Relaxed structures: TiCoSn

One point defect at a time was put into TiCoSn: Co vacancy; Ti-on-Co antisite. The perfect cell has 36 atoms. Its lattice was held, and the atoms relaxed.

TiCoSn (P63/mmc), relaxed in r2SCAN:
{"group": "P6_3/mmc", "cell": {"a": 4.405, "c": 5.489}, "sites": [["Co", "2c", "1/3", "2/3", 0.25], ["Sn", "2d", "1/3", "2/3", 0.75], ["Ti", "2a", 0, 0, 0]]}

TiCoSn (P63/mmc), relaxed in PBEsol:
{"group": "P6_3/mmc", "cell": {"a": 4.381, "c": 5.445}, "sites": [["Co", "2c", "1/3", "2/3", 0.25], ["Sn", "2d", "1/3", "2/3", 0.75], ["Ti", "2a", 0, 0, 0]]}

A neutral Co vacancy in TiCoSn (P63/mmc), 36-atom cell, relaxed in r2SCAN:
{"group": "P-62m", "cell": {"a": 7.629, "c": 10.978}, "sites": [["Co", "1a", 0, 0, 0], ["Co", "2c", "1/3", "2/3", 0], ["Co", "2d", "1/3", "2/3", 0.5], ["Co", "6i", 0, 0.6696, 0.2608], ["Sn", "2e", 0, 0, 0.2429], ["Sn", "3f", 0, 0.6683, 0], ["Sn", "3g", 0, 0.6868, 0.5], ["Sn", "4h", "1/3", "2/3", 0.2452], ["Ti", "6i", 0, 0.3362, 0.1222], ["Ti", "6i", 0, 0.3449, 0.3718]]}

A neutral Co vacancy in TiCoSn (P63/mmc), 36-atom cell, relaxed in PBEsol:
{"group": "P-62m", "cell": {"a": 7.587, "c": 10.89}, "sites": [["Co", "1a", 0, 0, 0], ["Co", "2c", "1/3", "2/3", 0], ["Co", "2d", "1/3", "2/3", 0.5], ["Co", "6i", 0, 0.6691, 0.2602], ["Sn", "2e", 0, 0, 0.245], ["Sn", "3f", 0, 0.668, 0], ["Sn", "3g", 0, 0.6902, 0.5], ["Sn", "4h", "1/3", "2/3", 0.245], ["Ti", "6i", 0, 0.3355, 0.1225], ["Ti", "6i", 0, 0.3471, 0.3721]]}

A neutral Ti-on-Co antisite in TiCoSn (P63/mmc), 36-atom cell, relaxed in r2SCAN:
{"group": "P31m", "cell": {"a": 7.629, "c": 10.978}, "sites": [["Co", "1a", 0, 0, 0.3778], ["Co", "2b", "1/3", "2/3", 0.3721], ["Co", "2b", "1/3", "2/3", 0.8756], ["Co", "3c", 0, 0.6688, 0.6318], ["Co", "3c", 0, 0.6751, 0.1038], ["Sn", "1a", 0, 0, 0.1467], ["Sn", "1a", 0, 0, 0.6139], ["Sn", "2b", "1/3", "2/3", 0.1275], ["Sn", "2b", "1/3", "2/3", 0.6226], ["Sn", "3c", 0, 0.654, 0.8695], ["Sn", "3c", 0, 0.6698, 0.3761], ["Ti", "1a", 0, 0, 0.8903], ["Ti", "3c", 0, 0.3311, 0.7463], ["Ti", "3c", 0, 0.3345, 0.0022], ["Ti", "3c", 0, 0.3384, 0.497], ["Ti", "3c", 0, 0.3416, 0.2556]]}

A neutral Ti-on-Co antisite in TiCoSn (P63/mmc), 36-atom cell, relaxed in PBEsol:
{"group": "P31m", "cell": {"a": 7.587, "c": 10.89}, "sites": [["Co", "1a", 0, 0, 0.3786], ["Co", "2b", "1/3", "2/3", 0.3727], ["Co", "2b", "1/3", "2/3", 0.8752], ["Co", "3c", 0, 0.6684, 0.6307], ["Co", "3c", 0, 0.6743, 0.1058], ["Sn", "1a", 0, 0, 0.1468], ["Sn", "1a", 0, 0, 0.615], ["Sn", "2b", "1/3", "2/3", 0.1267], ["Sn", "2b", "1/3", "2/3", 0.6229], ["Sn", "3c", 0, 0.6542, 0.8696], ["Sn", "3c", 0, 0.6698, 0.3751], ["Ti", "1a", 0, 0, 0.891], ["Ti", "3c", 0, 0.3307, 0.7465], ["Ti", "3c", 0, 0.3341, 0.002], ["Ti", "3c", 0, 0.3382, 0.4969], ["Ti", "3c", 0, 0.3416, 0.2549]]}
